Crystal record: MnFe2Pt (I-4m2)

MnFe2Pt was built from MoFe2Pt (I-4m2) by replacing Mo by Mn.

The geometry is from PBEsol (VASP, 500 eV cutoff) under symmetry constraints.

Computing times, on virtual CPUs of a shared AMD EPYC server
Method | k-points | One run
PBEsol (VASP) | 13×13×13 | not given
RPA@PBEsol (VASP) | n/a | not given
PBEsol+DMFT (w2dynamics) | 20×20×20 | 16 min on 8 CPUs
One run is the wall time to compute the 4-atom cell from scratch, at fixed geometry with those k-points, plus any analysis of its bands, orbitals and charges, which differs between methods. The RPA's time for a cell covers about twenty starts of its program, on the primitive cell and several k-meshes, which count as one run. DMFT's k-points and times are for primitive cells, which can have fewer atoms, and one run covers its bands and all the iterations of its loop.

The formation energy's elemental references include antiferromagnetic fcc Mn. The anisotropy is the energy with the spins across an axis, as a mean over such directions, less that with them along it. Here that axis is the crystal's main axis of symmetry. It is the spin-orbit part alone, with no dipolar or shape energy, for a perfectly ordered crystal at 0 K, from the magnetic force theorem on a finer k-mesh than the one listed (in the first method, 24×24×24). In tests on 17 metals, PBEsol gave the measured sign for 16, but came within a factor of two for only 10. Bulk MnFe2Pt was computed with parallel spins. At its relaxed geometry under PBEsol, the lower of two antiparallel starts ends about 65 meV per magnetic atom lower, so the moment, gap and stability given are not the ground state's.

data_MnFe2Pt
_symmetry_space_group_name_H-M 'I-4m2'
_symmetry_Int_Tables_number 119
_cell_length_a 3.581
_cell_length_b 3.581
_cell_length_c 7.212
_cell_angle_alpha 90
_cell_angle_beta 90
_cell_angle_gamma 90
loop_
_atom_site_label
_atom_site_fract_x
_atom_site_fract_y
_atom_site_fract_z
Fe1 0 0 0.5
Fe2 0.5 0 0.25
Mn1 0 0 0
Pt1 0 0.5 0.25

At 0 K, LDA in our DFT code finds no imaginary vibration at the zone centre. The RPA's numerical error is about 5 meV per atom in a crystal with a clear gap and 15 in one without (40 in a magnetic metal), or at times three times that, so it doesn't resolve smaller differences. Its formation energies count from magnetic elements whose own energies can be 0.1 to 0.2 eV per atom off. In RPA@PBEsol (VASP), at the PBEsol geometry and so with some strain energy, this crystal's formation energy from the elements is 0.011 eV/atom.

Formation energy (eV/atom): PBEsol gives −0.021
Spin moment per atom (μB): PBEsol gives 0.85
Volume per atom (Å³): PBEsol gives 11.56
Magnetocrystalline anisotropy (positive for an easy axis), in meV/atom: PBEsol gives −0.127

It has no band gap in PBEsol, and the states at the Fermi level are mainly Fe d and Mn d. PBEsol in our DFT code has no result, as its electronic state failed the program's own checks. r2SCAN in our DFT code has no result, as it relaxes the crystal to another structure. Dynamical mean-field theory (PBEsol+DMFT in w2dynamics; U = 6.6 eV and J = 0.82 eV on Fe d; U = 6 eV and J = 0.76 eV on Mn d) describes the paramagnet at 600 K. Such results depend on U and J. The paramagnet is a metal whose quasiparticles are damped, so its mass enhancement is rough. It has a mass enhancement of 3.2 and unscreened d moments of up to 1.9 μB.